Relaxed structures: HfSn2SiO8

One point defect at a time was put into HfSn2SiO8: Sn vacancy; Hf-on-Sn antisite; Li interstitial. The perfect cell has 24 atoms. Its lattice was held, and the atoms relaxed.

HfSn2SiO8 (Immm), relaxed in r2SCAN (VASP):
{"group": "Immm", "cell": {"a": 6.156, "b": 6.532, "c": 6.636}, "sites": [["Hf", "2b", 0, 0.5, 0.5], ["O", "4i", 0, 0, 0.2937], ["O", "4j", 0, 0.5, 0.1993], ["O", "8n", 0.2184, 0.1815, 0], ["Si", "2a", 0, 0, 0], ["Sn", "4f", 0.2479, 0.5, 0]]}

A neutral Sn vacancy in HfSn2SiO8 (Immm), 24-atom cell, spin-polarized, relaxed in PBEsol (Quantum ESPRESSO) (doubtful):
23
Lattice="6.1671 0 0 0 0 -6.5408 0 6.6543 0" pbc="T T T"
O 1.827 3.327 -6.109
O 4.516 3.327 -6.104
Sn 4.717 0 -4.906
O 0.013 1.349 -4.906
O 3.279 1.55 -4.906
Hf 0.159 3.327 -4.906
Si 3.187 3.327 -4.906
O 3.279 5.105 -4.906
O 0.013 5.305 -4.906
O 1.827 3.327 -3.702
O 4.516 3.327 -3.708
O 4.714 0 -2.826
O 1.2 0 -2.633
Hf 3.03 0 -1.635
Si 5.969 0 -1.635
O 3.038 2.003 -1.635
O 6.088 1.969 -1.635
Sn 1.5 3.327 -1.635
Sn 4.565 3.327 -1.635
O 3.038 4.651 -1.635
O 6.088 4.686 -1.635
O 1.2 0 -0.638
O 4.714 0 -0.445

A neutral Hf-on-Sn antisite in HfSn2SiO8 (Immm), 24-atom cell, relaxed in r2SCAN (VASP):
24
Lattice="6.1561 0 0 0 0 -6.5323 0 6.6363 0" pbc="T T T"
O 1.742 3.318 -6.088
O 4.441 3.318 -6.093
Hf 1.543 0 -4.899
Sn 4.636 0 -4.899
O 0.006 1.322 -4.899
O 3.088 1.394 -4.899
Hf 0.01 3.318 -4.899
Si 3.103 3.318 -4.899
O 3.088 5.243 -4.899
O 0.006 5.314 -4.899
O 1.742 3.318 -3.711
O 4.441 3.318 -3.706
O 1.316 0 -2.83
O 4.795 0 -2.82
Hf 3.058 0 -1.633
Si 6.149 0 -1.633
O 6.153 1.945 -1.633
O 3.072 1.993 -1.633
Sn 1.547 3.318 -1.633
Sn 4.602 3.318 -1.633
O 3.072 4.643 -1.633
O 6.153 4.691 -1.633
O 1.316 0 -0.436
O 4.795 0 -0.447

A neutral Hf-on-Sn antisite in HfSn2SiO8 (Immm), 24-atom cell, relaxed in PBEsol (Quantum ESPRESSO):
24
Lattice="6.1671 0 0 0 0 -6.5408 0 6.6543 0" pbc="T T T"
O 1.748 3.327 -6.093
O 4.451 3.327 -6.099
Hf 1.548 0 -4.906
Sn 4.645 0 -4.906
O 0.005 1.324 -4.906
O 3.093 1.398 -4.906
Hf 0.011 3.327 -4.906
Si 3.112 3.327 -4.906
O 0.005 5.33 -4.906
O 3.093 5.256 -4.906
O 1.748 3.327 -3.718
O 4.451 3.327 -3.712
O 1.314 0 -2.833
O 4.802 0 -2.821
Hf 3.06 0 -1.635
Si 6.159 0 -1.635
O 3.077 2 -1.635
O 6.164 1.952 -1.635
Sn 1.55 3.327 -1.635
Sn 4.61 3.327 -1.635
O 3.077 4.654 -1.635
O 6.164 4.702 -1.635
O 1.314 0 -0.438
O 4.802 0 -0.45

A neutral Li interstitial in HfSn2SiO8 (Immm), 24-atom cell, relaxed in r2SCAN (VASP):
25
Lattice="6.1561 0 0 0 0 -6.5323 0 6.6363 0" pbc="T T T"
O 1.718 3.318 -6.072
O 4.439 3.318 -6.072
Sn 1.481 0 -5.038
Sn 4.675 0 -5.038
O 0 1.337 -4.942
Si 3.078 3.318 -4.882
O 0 5.299 -4.942
O 3.078 1.403 -4.845
Hf 0 3.318 -4.787
O 3.078 5.234 -4.845
O 1.746 3.318 -3.691
O 4.41 3.318 -3.691
Li 3.078 0 -3.425
O 1.389 0 -2.863
O 4.767 0 -2.863
Si 0 0 -1.802
O 0 1.954 -1.741
O 0 4.682 -1.741
O 3.078 1.961 -1.623
Sn 1.55 3.318 -1.615
Sn 4.606 3.318 -1.615
O 3.078 4.675 -1.623
Hf 3.078 0 -1.197
O 1.212 0 -0.513
O 4.944 0 -0.513

A neutral Li interstitial in HfSn2SiO8 (Immm), 24-atom cell, relaxed in PBEsol (Quantum ESPRESSO):
25
Lattice="6.1671 0 0 0 0 -6.5408 0 6.6543 0" pbc="T T T"
O 1.75 3.327 -6.227
O 4.417 3.327 -6.227
Hf 0 3.327 -5.152
O 3.084 1.376 -5.094
O 3.084 5.278 -5.094
Si 3.084 3.327 -5.02
Sn 1.457 0 -4.862
Sn 4.71 0 -4.862
O 0 1.373 -4.749
O 0 5.281 -4.749
O 1.746 3.327 -3.849
O 4.421 3.327 -3.849
Li 3.084 0 -3.257
O 1.405 0 -2.706
O 4.762 0 -2.706
Sn 1.559 3.327 -1.793
Sn 4.608 3.327 -1.793
Si 0 0 -1.656
O 3.084 1.912 -1.725
O 3.084 4.742 -1.725
O 0 1.949 -1.641
O 0 4.706 -1.641
Hf 3.084 0 -0.999
O 1.209 0 -0.355
O 4.958 0 -0.355
